Relaxed structures: SnSi2O6

A uniaxial stress strained SnSi2O6 along [100]. Positive strain is tensile. Indices refer to the conventional cell of the ordered crystal (C2). The atoms and the rest of the lattice relaxed, so that the only stress is the imposed one.

SnSi2O6 (C2), -3% uniaxial strain along [100], relaxed in PBEsol:
{"group": "C2", "cell": {"a": 8.925, "b": 4.893, "c": 5.738, "beta": 90.73}, "sites": [["O", "4c", 0.0623, 0.3153, 0.2418], ["O", "4c", 0.1548, 0.776, 0.63], ["O", "4c", 0.2227, 0.9095, 0.0719], ["Si", "4c", 0.2276, 0.2284, 0.1538], ["Sn", "2b", 0, 0.5416, 0.5]]}

SnSi2O6 (C2), -1.5% uniaxial strain along [100], relaxed in PBEsol:
{"group": "C2", "cell": {"a": 9.063, "b": 4.878, "c": 5.709, "beta": 90.7}, "sites": [["O", "4c", 0.0665, 0.3148, 0.245], ["O", "4c", 0.1524, 0.7777, 0.6318], ["O", "4c", 0.2245, 0.9076, 0.0747], ["Si", "4c", 0.2291, 0.2282, 0.1551], ["Sn", "2b", 0, 0.5434, 0.5]]}

SnSi2O6 (C2), +1.5% uniaxial strain along [100], relaxed in PBEsol:
{"group": "C2", "cell": {"a": 9.339, "b": 4.852, "c": 5.65, "beta": 90.68}, "sites": [["O", "4c", 0.0748, 0.3135, 0.2521], ["O", "4c", 0.1478, 0.7805, 0.6357], ["O", "4c", 0.2279, 0.9048, 0.0792], ["Si", "4c", 0.2319, 0.2282, 0.1577], ["Sn", "2b", 0, 0.5462, 0.5]]}

SnSi2O6 (C2), +3% uniaxial strain along [100], relaxed in PBEsol:
{"group": "C2", "cell": {"a": 9.477, "b": 4.84, "c": 5.619, "beta": 90.61}, "sites": [["O", "4c", 0.079, 0.313, 0.2561], ["O", "4c", 0.1454, 0.7817, 0.6381], ["O", "4c", 0.2294, 0.9034, 0.0816], ["Si", "4c", 0.2334, 0.2282, 0.159], ["Sn", "2b", 0, 0.5475, 0.5]]}

SnSi2O6 (C2), +3% uniaxial strain along [100], other dimensions held, relaxed in PBEsol:
{"group": "C2", "cell": {"a": 9.477, "b": 4.865, "c": 5.679, "beta": 90.75}, "sites": [["O", "4c", 0.0801, 0.3131, 0.2577], ["O", "4c", 0.1444, 0.7771, 0.6394], ["O", "4c", 0.229, 0.9085, 0.0767], ["Si", "4c", 0.2341, 0.2297, 0.1587], ["Sn", "2b", 0, 0.5433, 0.5]]}
